Relaxed structures: TaC

A uniaxial stress strained TaC along [110]. Positive strain is tensile. The atoms and the rest of the lattice relaxed, so that the only stress is the imposed one.

TaC (Fm-3m), relaxed in OFR2 (VASP):
{"group": "Fm-3m", "cell": {"a": 4.461}, "sites": [["C", "4b", 0, 0, 0.5], ["Ta", "4a", 0, 0, 0]]}

TaC (Fm-3m), +1.5% uniaxial strain along [110], relaxed in r2SCAN (our DFT code):
{"group": "Immm", "cell": {"a": 3.138, "b": 3.203, "c": 4.452}, "sites": [["C", "2c", 0, 0, 0.5], ["Ta", "2a", 0, 0, 0]]}

TaC (Fm-3m), +1.5% uniaxial strain along [110], relaxed in PBEsol (our DFT code):
{"group": "Immm", "cell": {"a": 3.12, "b": 3.187, "c": 4.432}, "sites": [["C", "2c", 0, 0, 0.5], ["Ta", "2a", 0, 0, 0]]}

TaC (Fm-3m), +1.5% uniaxial strain along [110], relaxed in LDA (VASP):
{"group": "Immm", "cell": {"a": 3.109, "b": 3.176, "c": 4.417}, "sites": [["C", "2c", 0, 0, 0.5], ["Ta", "2a", 0, 0, 0]]}

TaC (Fm-3m), +1.5% uniaxial strain along [110], relaxed in r2SCAN+SOC (our DFT code):
{"group": "Immm", "cell": {"a": 3.136, "b": 3.201, "c": 4.451}, "sites": [["C", "2c", 0, 0, 0.5], ["Ta", "2a", 0, 0, 0]]}

TaC (Fm-3m), +1.5% uniaxial strain along [110], relaxed in HSE06 (our DFT code):
{"group": "Immm", "cell": {"a": 3.13, "b": 3.193, "c": 4.439}, "sites": [["C", "2c", 0, 0, 0.5], ["Ta", "2a", 0, 0, 0]]}

TaC (Fm-3m), +1.5% uniaxial strain along [110], relaxed in HSEsol (our DFT code):
{"group": "Immm", "cell": {"a": 3.114, "b": 3.177, "c": 4.417}, "sites": [["C", "2c", 0, 0, 0.5], ["Ta", "2a", 0, 0, 0]]}

TaC (Fm-3m), +3% uniaxial strain along [110], relaxed in r2SCAN (our DFT code):
{"group": "Immm", "cell": {"a": 3.121, "b": 3.25, "c": 4.444}, "sites": [["C", "2c", 0, 0, 0.5], ["Ta", "2a", 0, 0, 0]]}

TaC (Fm-3m), +3% uniaxial strain along [110], relaxed in PBEsol (our DFT code):
{"group": "Immm", "cell": {"a": 3.102, "b": 3.234, "c": 4.425}, "sites": [["C", "2c", 0, 0, 0.5], ["Ta", "2a", 0, 0, 0]]}

TaC (Fm-3m), +3% uniaxial strain along [110], relaxed in LDA (VASP):
{"group": "Immm", "cell": {"a": 3.09, "b": 3.223, "c": 4.41}, "sites": [["C", "2c", 0, 0, 0.5], ["Ta", "2a", 0, 0, 0]]}

TaC (Fm-3m), +3% uniaxial strain along [110], relaxed in r2SCAN+SOC (our DFT code):
{"group": "Immm", "cell": {"a": 3.12, "b": 3.249, "c": 4.442}, "sites": [["C", "2c", 0, 0, 0.5], ["Ta", "2a", 0, 0, 0]]}

TaC (Fm-3m), +3% uniaxial strain along [110], relaxed in HSE06 (our DFT code):
{"group": "Immm", "cell": {"a": 3.115, "b": 3.24, "c": 4.43}, "sites": [["C", "2c", 0, 0, 0.5], ["Ta", "2a", 0, 0, 0]]}

TaC (Fm-3m), +3% uniaxial strain along [110], relaxed in HSEsol (our DFT code):
{"group": "Immm", "cell": {"a": 3.098, "b": 3.224, "c": 4.409}, "sites": [["C", "2c", 0, 0, 0.5], ["Ta", "2a", 0, 0, 0]]}

TaC (Fm-3m), +4.5% uniaxial strain along [110], relaxed in r2SCAN (our DFT code):
{"group": "Immm", "cell": {"a": 3.106, "b": 3.297, "c": 4.435}, "sites": [["C", "2c", 0, 0, 0.5], ["Ta", "2a", 0, 0, 0]]}

TaC (Fm-3m), +4.5% uniaxial strain along [110], relaxed in PBEsol (our DFT code):
{"group": "Immm", "cell": {"a": 3.086, "b": 3.281, "c": 4.417}, "sites": [["C", "2c", 0, 0, 0.5], ["Ta", "2a", 0, 0, 0]]}

TaC (Fm-3m), +4.5% uniaxial strain along [110], relaxed in LDA (VASP):
{"group": "Immm", "cell": {"a": 3.074, "b": 3.27, "c": 4.402}, "sites": [["C", "2c", 0, 0, 0.5], ["Ta", "2a", 0, 0, 0]]}

TaC (Fm-3m), +4.5% uniaxial strain along [110], relaxed in OFR2 (VASP):
{"group": "Immm", "cell": {"a": 3.101, "b": 3.296, "c": 4.436}, "sites": [["C", "2c", 0, 0, 0.5], ["Ta", "2a", 0, 0, 0]]}

TaC (Fm-3m), +4.5% uniaxial strain along [110], relaxed in r2SCAN+SOC (our DFT code):
{"group": "Immm", "cell": {"a": 3.105, "b": 3.296, "c": 4.433}, "sites": [["C", "2c", 0, 0, 0.5], ["Ta", "2a", 0, 0, 0]]}

TaC (Fm-3m), +4.5% uniaxial strain along [110], relaxed in HSE06 (our DFT code):
{"group": "Immm", "cell": {"a": 3.1, "b": 3.287, "c": 4.423}, "sites": [["C", "2c", 0, 0, 0.5], ["Ta", "2a", 0, 0, 0]]}

TaC (Fm-3m), +4.5% uniaxial strain along [110], relaxed in HSEsol (our DFT code):
{"group": "Immm", "cell": {"a": 3.082, "b": 3.271, "c": 4.402}, "sites": [["C", "2c", 0, 0, 0.5], ["Ta", "2a", 0, 0, 0]]}

TaC (Fm-3m), +4.5% uniaxial strain along [110], other dimensions held, relaxed in r2SCAN (our DFT code):
{"group": "Immm", "cell": {"a": 3.155, "b": 3.297, "c": 4.462}, "sites": [["C", "2c", 0, 0, 0.5], ["Ta", "2a", 0, 0, 0]]}

TaC (Fm-3m), +4.5% uniaxial strain along [110], other dimensions held, relaxed in PBEsol (our DFT code):
{"group": "Immm", "cell": {"a": 3.139, "b": 3.281, "c": 4.44}, "sites": [["C", "2c", 0, 0, 0.5], ["Ta", "2a", 0, 0, 0]]}

TaC (Fm-3m), +4.5% uniaxial strain along [110], other dimensions held, relaxed in LDA (VASP):
{"group": "Immm", "cell": {"a": 3.129, "b": 3.27, "c": 4.425}, "sites": [["C", "2c", 0, 0, 0.5], ["Ta", "2a", 0, 0, 0]]}

TaC (Fm-3m), +4.5% uniaxial strain along [110], other dimensions held, relaxed in r2SCAN+SOC (our DFT code):
{"group": "Immm", "cell": {"a": 3.154, "b": 3.296, "c": 4.46}, "sites": [["C", "2c", 0, 0, 0.5], ["Ta", "2a", 0, 0, 0]]}

TaC (Fm-3m), +4.5% uniaxial strain along [110], other dimensions held, relaxed in HSE06 (our DFT code):
{"group": "Immm", "cell": {"a": 3.146, "b": 3.287, "c": 4.449}, "sites": [["C", "2c", 0, 0, 0.5], ["Ta", "2a", 0, 0, 0]]}

TaC (Fm-3m), +4.5% uniaxial strain along [110], other dimensions held, relaxed in HSEsol (our DFT code):
{"group": "Immm", "cell": {"a": 3.13, "b": 3.271, "c": 4.427}, "sites": [["C", "2c", 0, 0, 0.5], ["Ta", "2a", 0, 0, 0]]}
